Relaxed structures: BeZnSn2As4

In BeZnSn2As4, a fraction x of the Sn atoms was replaced by Pb. Every composition used one cell of 8 atoms with 2 of these sites, and the atoms and the lattice relaxed.

BeZnSn2As4 (I-4), relaxed in BEEF-vdW (VASP):
{"group": "I-4", "cell": {"a": 5.822, "c": 11.759}, "sites": [["As", "8g", 0.21, 0.2343, 0.881], ["Be", "2a", 0, 0, 0], ["Sn", "2b", 0, 0, 0.5], ["Sn", "2c", 0, 0.5, 0.25], ["Zn", "2d", 0, 0.5, 0.75]]}

BeZnSn2As4 (I-4), relaxed in HSE12 (our DFT code):
{"group": "I-4", "cell": {"a": 5.723, "c": 11.541}, "sites": [["As", "8g", 0.2145, 0.2351, 0.8808], ["Be", "2a", 0, 0, 0], ["Sn", "2b", 0, 0, 0.5], ["Sn", "2c", 0, 0.5, 0.25], ["Zn", "2d", 0, 0.5, 0.75]]}

BeZnSnPbAs4 (I-4), relaxed in PBEsol (our DFT code):
{"group": "I-4", "cell": {"a": 5.744, "c": 11.618}, "sites": [["As", "8g", 0.2016, 0.2281, 0.8776], ["Be", "2a", 0, 0, 0], ["Pb", "2b", 0, 0, 0.5], ["Sn", "2c", 0, 0.5, 0.25], ["Zn", "2d", 0, 0.5, 0.75]]}

BeZnSnPbAs4 (I-4), relaxed in BEEF-vdW (VASP):
{"group": "I-4", "cell": {"a": 5.878, "c": 11.857}, "sites": [["As", "8g", 0.2023, 0.2259, 0.878], ["Be", "2a", 0, 0, 0], ["Pb", "2b", 0, 0, 0.5], ["Sn", "2c", 0, 0.5, 0.25], ["Zn", "2d", 0, 0.5, 0.75]]}

BeZnSnPbAs4 (I-4), relaxed in HSE06 (our DFT code):
{"group": "I-4", "cell": {"a": 5.777, "c": 11.65}, "sites": [["As", "8g", 0.2071, 0.2279, 0.8783], ["Be", "2a", 0, 0, 0], ["Pb", "2b", 0, 0, 0.5], ["Sn", "2c", 0, 0.5, 0.25], ["Zn", "2d", 0, 0.5, 0.75]]}

BeZnSnPbAs4 (I-4), relaxed in HSE12 (our DFT code):
{"group": "I-4", "cell": {"a": 5.766, "c": 11.622}, "sites": [["As", "8g", 0.2082, 0.2283, 0.8783], ["Be", "2a", 0, 0, 0], ["Pb", "2b", 0, 0, 0.5], ["Sn", "2c", 0, 0.5, 0.25], ["Zn", "2d", 0, 0.5, 0.75]]}

BeZnPb2As4 (I-4), relaxed in PBEsol (our DFT code):
{"group": "I-4", "cell": {"a": 5.78, "c": 11.766}, "sites": [["As", "8g", 0.1947, 0.2349, 0.8804], ["Be", "2a", 0, 0, 0], ["Pb", "2b", 0, 0, 0.5], ["Pb", "2c", 0, 0.5, 0.25], ["Zn", "2d", 0, 0.5, 0.75]]}

BeZnPb2As4 (I-4), relaxed in BEEF-vdW (VASP):
{"group": "I-4", "cell": {"a": 5.92, "c": 12.034}, "sites": [["As", "8g", 0.1946, 0.2331, 0.8811], ["Be", "2a", 0, 0, 0], ["Pb", "2b", 0, 0, 0.5], ["Pb", "2c", 0, 0.5, 0.25], ["Zn", "2d", 0, 0.5, 0.75]]}

BeZnPb2As4 (I-4), relaxed in HSE06 (our DFT code):
{"group": "I-4", "cell": {"a": 5.812, "c": 11.793}, "sites": [["As", "8g", 0.2009, 0.2342, 0.8809], ["Be", "2a", 0, 0, 0], ["Pb", "2b", 0, 0, 0.5], ["Pb", "2c", 0, 0.5, 0.25], ["Zn", "2d", 0, 0.5, 0.75]]}
